Relaxed structures: Cu

The outermost plane of Cu on both faces of a (0001) film of Cu was replaced by Co or Au. The film has 5 atoms in its cell. They relaxed, at the in-plane lattice that an earlier step gave it.

A (0001) film of Cu, about 10 Å thick, relaxed in PBEsol (GPAW):
5
Lattice="2.5242 0 0 -1.2621 2.186 0 0 0 21.2406" pbc="T T F"
Cu 1.262 0.729 6.491
Cu 0 1.457 8.553
Cu 1.262 0.729 10.62
Cu 0 1.457 12.688
Cu 1.262 0.729 14.75

A (0001) film of Cu, about 10 Å thick, with Co for the outermost Cu, spin-polarized, relaxed in PBEsol (GPAW):
5
Lattice="2.5242 0 0 -1.2621 2.186 0 0 0 21.2172" pbc="T T F"
Co 1.262 0.729 6.492
Cu 0 1.457 8.526
Cu 1.262 0.729 10.609
Cu 0 1.457 12.691
Co 1.262 0.729 14.725

A (0001) film of Cu, about 10 Å thick, with Au for the outermost Cu, relaxed in PBEsol (GPAW) (doubtful):
5
Lattice="2.5242 0 0 -1.2621 2.186 0 0 0 21.2172" pbc="T T F"
Au 1.262 0.729 6.115
Cu 0 1.457 8.556
Cu 1.262 0.729 10.609
Cu 0 1.457 12.661
Au 1.262 0.729 15.103
